Relaxed structures: Sr2La2CoW2O12

In Sr2La2CoW2O12, every Co atom was replaced by Ni, Cu or Zn. Each began in the structure of Sr2La2CoW2O12, and the atoms and the lattice relaxed within its symmetry.

Sr2La2CoW2O12 (R-3m), spin-polarized, unstable to distortion according to a learned potential, relaxed in PBEsol (VASP):
{"group": "R-3m", "cell": {"a": 5.537, "c": 26.6}, "sites": [["Co", "3a", 0, 0, 0], ["La", "6c", 0, 0, 0.2917], ["O", "18h", 0.0072, 0.5036, 0.8785], ["O", "18h", 0.0169, 0.5085, 0.2934], ["Sr", "6c", 0, 0, 0.1352], ["W", "6c", 0, 0, 0.4215]]}

Sr2La2NiW2O12 (R-3m), spin-polarized, unstable to distortion according to a learned potential, relaxed in PBEsol (VASP):
{"group": "R-3m", "cell": {"a": 5.53, "c": 26.576}, "sites": [["La", "6c", 0, 0, 0.2925], ["Ni", "3a", 0, 0, 0], ["O", "18h", 0.0067, 0.5033, 0.8784], ["O", "18h", 0.0171, 0.5086, 0.2936], ["Sr", "6c", 0, 0, 0.1348], ["W", "6c", 0, 0, 0.4216]]}

Sr2La2CuW2O12 (R-3m), spin-polarized, unstable to distortion according to a learned potential, relaxed in PBEsol (VASP):
{"group": "R-3m", "cell": {"a": 5.552, "c": 26.579}, "sites": [["Cu", "3a", 0, 0, 0], ["La", "6c", 0, 0, 0.2937], ["O", "18h", 0.0071, 0.5036, 0.8782], ["O", "18h", 0.0221, 0.5111, 0.2936], ["Sr", "6c", 0, 0, 0.1346], ["W", "6c", 0, 0, 0.4228]]}

Sr2La2ZnW2O12 (R-3m), unstable to distortion according to a learned potential, relaxed in PBEsol (VASP):
{"group": "R-3m", "cell": {"a": 5.568, "c": 26.615}, "sites": [["La", "6c", 0, 0, 0.2927], ["O", "18h", 0.0067, 0.5033, 0.8782], ["O", "18h", 0.0221, 0.511, 0.293], ["Sr", "6c", 0, 0, 0.1351], ["W", "6c", 0, 0, 0.4226], ["Zn", "3a", 0, 0, 0]]}
